Relaxed structures: Ti5C2N3

Films of Ti5C2N3 with (100) faces were cut to different thicknesses. Each has the bulk's composition, and bare surfaces. Indices refer to the conventional cell of the ordered crystal (C2/m). On the cubic axes of the simpler crystal in which C and N aren't told apart, (100) is of the type {211}. The in-plane lattice was held at the bulk's, and all atoms relaxed.

The (100) surface of Ti5C2N3 (C2/m), 4.4 Å film, relaxed in PBE (Quantum ESPRESSO):
10
Lattice="7.4157 0 0 0 3.0262 0 0 0 16.4997" pbc="T T F"
C 7.409 1.513 6.558
Ti 3.761 1.513 6.836
Ti 1.061 0 7.142
N 4.854 0 7.473
N 2.482 1.513 8.25
Ti 6.19 1.513 8.25
N 0.111 0 9.027
Ti 3.904 0 9.358
Ti 1.204 1.513 9.664
C 4.971 1.513 9.942

The (100) surface of Ti5C2N3 (C2/m), 8.7 Å film, relaxed in PBE (Quantum ESPRESSO):
20
Lattice="7.4157 0 0 0 3.0262 0 0 0 20.8707" pbc="T T F"
C 0.058 1.513 6.636
Ti 3.729 1.513 6.738
Ti 1.084 0 7.375
N 4.846 0 7.354
Ti 6.192 1.513 8.148
N 2.515 1.513 8.232
N 0.009 0 9.11
Ti 3.718 0 9.179
Ti 1.245 1.513 10.025
C 4.98 1.513 10.001
Ti 6.202 0 10.846
C 2.467 0 10.87
Ti 3.729 1.513 11.692
N 0.023 1.513 11.761
N 4.932 0 12.639
Ti 1.255 0 12.723
N 2.601 1.513 13.517
Ti 6.363 1.513 13.495
Ti 3.718 0 14.132
C 7.39 0 14.235

The (100) surface of Ti5C2N3 (C2/m), 13.1 Å film, relaxed in PBE (Quantum ESPRESSO):
30
Lattice="7.4157 0 0 0 3.0262 0 0 0 25.2417" pbc="T T F"
C 0.05 1.513 6.625
Ti 3.731 1.513 6.752
Ti 1.087 0 7.346
N 4.846 0 7.361
Ti 6.204 1.513 8.143
N 2.517 1.513 8.234
N 0.008 0 9.093
Ti 3.725 0 9.207
Ti 1.26 1.513 9.986
C 4.971 1.513 10.012
Ti 6.191 0 10.826
C 2.473 0 10.881
N 0.026 1.513 11.734
Ti 3.716 1.513 11.767
Ti 1.257 0 12.621
N 4.965 0 12.621
N 2.488 1.513 13.508
Ti 6.213 1.513 13.475
C 0.041 0 14.361
Ti 3.738 0 14.416
C 4.959 1.513 15.23
Ti 1.254 1.513 15.256
Ti 6.205 0 16.035
N 2.506 0 16.149
N 7.413 1.513 17.008
Ti 3.725 1.513 17.098
Ti 1.427 0 17.896
N 5.084 0 17.881
Ti 6.198 1.513 18.489
C 2.463 1.513 18.617

The (100) surface of Ti5C2N3 (C2/m), 17.5 Å film, relaxed in PBE (Quantum ESPRESSO):
40
Lattice="7.4157 0 0 0 3.0262 0 0 0 29.6127" pbc="T T F"
C 0.048 1.513 6.626
Ti 3.735 1.513 6.757
Ti 1.09 0 7.338
N 4.847 0 7.362
Ti 6.212 1.513 8.147
N 2.515 1.513 8.235
N 0.007 0 9.091
Ti 3.721 0 9.21
Ti 1.254 1.513 9.985
C 4.972 1.513 10.012
Ti 6.185 0 10.84
C 2.472 0 10.88
N 0.024 1.513 11.737
Ti 3.711 1.513 11.762
Ti 1.255 0 12.608
N 4.97 0 12.621
N 2.484 1.513 13.503
Ti 6.219 1.513 13.499
C 0.029 0 14.372
Ti 3.748 0 14.382
Ti 1.249 1.513 15.23
C 4.967 1.513 15.241
N 2.512 0 16.11
Ti 6.193 0 16.114
N 0.026 1.513 16.992
Ti 3.741 1.513 17.005
Ti 1.285 0 17.85
N 4.972 0 17.876
C 2.524 1.513 18.733
Ti 6.227 1.513 18.773
C 0.024 0 19.601
Ti 3.742 0 19.628
Ti 1.275 1.513 20.402
N 4.989 1.513 20.522
N 2.481 0 21.378
Ti 6.2 0 21.465
N 0.15 1.513 22.251
Ti 3.907 1.513 22.274
Ti 1.261 0 22.856
C 4.948 0 22.986
